Relaxed structures: Ni4GeSi3

Biaxial strain was applied to Ni4GeSi3 in the (001) plane. Positive strain is tensile. Indices refer to the conventional cell of the ordered crystal (Pm). The atoms and the rest of the lattice relaxed, so that the only stress is the imposed one.

Ni4GeSi3 (Pm), -2.4% biaxial strain in the (001) plane, relaxed in PBEsol (GPAW):
{"group": "Pm", "cell": {"a": 5.059, "b": 3.285, "c": 5.745, "beta": 90.08}, "sites": [["Ge", "1b", 0.3182, 0.5, 0.0823], ["Ni", "1a", 0.5133, 0, 0.3175], ["Ni", "1a", 0.9999, 0, 0.1937], ["Ni", "1b", 0.4933, 0.5, 0.6864], ["Ni", "1b", 0.9886, 0.5, 0.8044], ["Si", "1a", 0.1819, 0, 0.5793], ["Si", "1a", 0.6853, 0, 0.9151], ["Si", "1b", 0.8194, 0.5, 0.4213]]}

Ni4GeSi3 (Pm), -1.2% biaxial strain in the (001) plane, relaxed in PBEsol (GPAW):
{"group": "Pm", "cell": {"a": 5.121, "b": 3.325, "c": 5.664, "beta": 90.01}, "sites": [["Ge", "1b", 0.3181, 0.5, 0.0852], ["Ni", "1a", 0.5143, 0, 0.3184], ["Ni", "1a", 0, 0, 0.1922], ["Ni", "1b", 0.4933, 0.5, 0.6855], ["Ni", "1b", 0.9881, 0.5, 0.8057], ["Si", "1a", 0.1818, 0, 0.5816], ["Si", "1a", 0.6847, 0, 0.9127], ["Si", "1b", 0.8198, 0.5, 0.4188]]}

Ni4GeSi3 (Pm), +1.2% biaxial strain in the (001) plane, relaxed in PBEsol (GPAW):
{"group": "Pm", "cell": {"a": 5.245, "b": 3.406, "c": 5.513, "beta": 90.12}, "sites": [["Ge", "1b", 0.3177, 0.5, 0.9088], ["Ni", "1a", 0.5159, 0, 0.6801], ["Ni", "1a", 0.9997, 0, 0.8105], ["Ni", "1b", 0.4936, 0.5, 0.3158], ["Ni", "1b", 0.9876, 0.5, 0.1922], ["Si", "1a", 0.1816, 0, 0.4138], ["Si", "1a", 0.6838, 0, 0.0925], ["Si", "1b", 0.8201, 0.5, 0.5863]]}

Ni4GeSi3 (Pm), +2.4% biaxial strain in the (001) plane, relaxed in PBEsol (GPAW):
{"group": "Pm", "cell": {"a": 5.307, "b": 3.447, "c": 5.44, "beta": 90.19}, "sites": [["Ge", "1b", 0.3173, 0.5, 0.9057], ["Ni", "1a", 0.5166, 0, 0.6794], ["Ni", "1a", 0.9992, 0, 0.8116], ["Ni", "1b", 0.4939, 0.5, 0.3163], ["Ni", "1b", 0.9876, 0.5, 0.1914], ["Si", "1a", 0.1816, 0, 0.4114], ["Si", "1a", 0.6836, 0, 0.0953], ["Si", "1b", 0.8202, 0.5, 0.589]]}

Ni4GeSi3 (Pm), +2.4% biaxial strain in the (001) plane, other dimensions held, relaxed in PBEsol (GPAW):
{"group": "Pm", "cell": {"a": 5.307, "b": 3.447, "c": 5.587, "beta": 90.06}, "sites": [["Ge", "1b", 0.3159, 0.5, 0.9097], ["Ni", "1a", 0.5144, 0, 0.6814], ["Ni", "1a", 0.9978, 0, 0.8083], ["Ni", "1b", 0.4956, 0.5, 0.3143], ["Ni", "1b", 0.9889, 0.5, 0.1943], ["Si", "1a", 0.1835, 0, 0.4145], ["Si", "1a", 0.6858, 0, 0.0917], ["Si", "1b", 0.8181, 0.5, 0.5857]]}
